Relaxed structures: PtPdSi2

Superlattices of PtPdSi2 and PtPdGe2 were built with (100) interfaces. Each has n planes of Si and then n of Ge, and n was varied. Indices refer to the conventional cell of the ordered crystal (Pmc21). Each stands free: its atoms and lattice relaxed, so the two kinds of layer share one in-plane lattice. The two pure crystals are given unstrained, in the same structure.

PtPdSiGe (Pmc21), 1 + 1 superlattice, relaxed in PBE (GPAW):
{"group": "Pmc2_1", "cell": {"a": 3.62, "b": 6.183, "c": 5.711}, "sites": [["Ge", "2b", 0.5, 0.1668, 0.1814], ["Pd", "2a", 0, 0.0618, 0.5019], ["Pt", "2b", 0.5, 0.4442, 0.5026], ["Si", "2a", 0, 0.3347, 0.8141]]}

PtPdGe2 (Pmc21), relaxed in PBE (GPAW):
{"group": "Pmc2_1", "cell": {"a": 3.69, "b": 6.247, "c": 5.8}, "sites": [["Ge", "2a", 0, 0.3347, 0.1867], ["Ge", "2b", 0.5, 0.1657, 0.8132], ["Pd", "2a", 0, 0.0558, 0.5016], ["Pt", "2b", 0.5, 0.4393, 0.4984]]}
